Relaxed structures: Cs2SrCaH6

In Cs2SrCaH6, every H atom was replaced by Cl, Br or I. Each began in the structure of Cs2SrCaH6, and the atoms and the lattice relaxed within its symmetry.

Cs2SrCaH6 (Fm-3m), relaxed in PBEsol (VASP):
{"group": "Fm-3m", "cell": {"a": 9.333}, "sites": [["Ca", "4b", 0, 0, 0.5], ["Cs", "8c", 0.25, 0.25, 0.25], ["H", "24e", 0, 0, 0.258], ["Sr", "4a", 0, 0, 0]]}

Cs2SrCaH6 (Fm-3m), relaxed in r2SCAN (VASP):
{"group": "Fm-3m", "cell": {"a": 9.461}, "sites": [["Ca", "4b", 0, 0, 0.5], ["Cs", "8c", 0.25, 0.25, 0.25], ["H", "24e", 0, 0, 0.258], ["Sr", "4a", 0, 0, 0]]}

Cs2SrCaH6 (Fm-3m), relaxed in BEEF-vdW (VASP):
{"group": "Fm-3m", "cell": {"a": 9.605}, "sites": [["Ca", "4b", 0, 0, 0.5], ["Cs", "8c", 0.25, 0.25, 0.25], ["H", "24e", 0, 0, 0.258], ["Sr", "4a", 0, 0, 0]]}

Cs2SrCaCl6 (Fm-3m), relaxed in BEEF-vdW (VASP):
{"group": "Fm-3m", "cell": {"a": 11.284}, "sites": [["Ca", "4b", 0, 0, 0.5], ["Cl", "24e", 0, 0, 0.2559], ["Cs", "8c", 0.25, 0.25, 0.25], ["Sr", "4a", 0, 0, 0]]}

Cs2SrCaBr6 (Fm-3m), unstable to distortion according to a learned potential, relaxed in PBEsol (VASP):
{"group": "Fm-3m", "cell": {"a": 11.546}, "sites": [["Br", "24e", 0, 0, 0.2555], ["Ca", "4b", 0, 0, 0.5], ["Cs", "8c", 0.25, 0.25, 0.25], ["Sr", "4a", 0, 0, 0]]}

Cs2SrCaBr6 (Fm-3m), unstable to distortion according to a learned potential, relaxed in r2SCAN (VASP):
{"group": "Fm-3m", "cell": {"a": 11.679}, "sites": [["Br", "24e", 0, 0, 0.2555], ["Ca", "4b", 0, 0, 0.5], ["Cs", "8c", 0.25, 0.25, 0.25], ["Sr", "4a", 0, 0, 0]]}

Cs2SrCaBr6 (Fm-3m), unstable to distortion according to a learned potential, relaxed in BEEF-vdW (VASP):
{"group": "Fm-3m", "cell": {"a": 11.896}, "sites": [["Br", "24e", 0, 0, 0.2554], ["Ca", "4b", 0, 0, 0.5], ["Cs", "8c", 0.25, 0.25, 0.25], ["Sr", "4a", 0, 0, 0]]}

Cs2SrCaI6 (Fm-3m), unstable to distortion according to a learned potential, relaxed in PBEsol (VASP):
{"group": "Fm-3m", "cell": {"a": 12.417}, "sites": [["Ca", "4b", 0, 0, 0.5], ["Cs", "8c", 0.25, 0.25, 0.25], ["I", "24e", 0, 0, 0.255], ["Sr", "4a", 0, 0, 0]]}

Cs2SrCaI6 (Fm-3m), unstable to distortion according to a learned potential, relaxed in r2SCAN (VASP):
{"group": "Fm-3m", "cell": {"a": 12.605}, "sites": [["Ca", "4b", 0, 0, 0.5], ["Cs", "8c", 0.25, 0.25, 0.25], ["I", "24e", 0, 0, 0.2549], ["Sr", "4a", 0, 0, 0]]}

Cs2SrCaI6 (Fm-3m), unstable to distortion according to a learned potential, relaxed in BEEF-vdW (VASP):
{"group": "Fm-3m", "cell": {"a": 12.793}, "sites": [["Ca", "4b", 0, 0, 0.5], ["Cs", "8c", 0.25, 0.25, 0.25], ["I", "24e", 0, 0, 0.2548], ["Sr", "4a", 0, 0, 0]]}
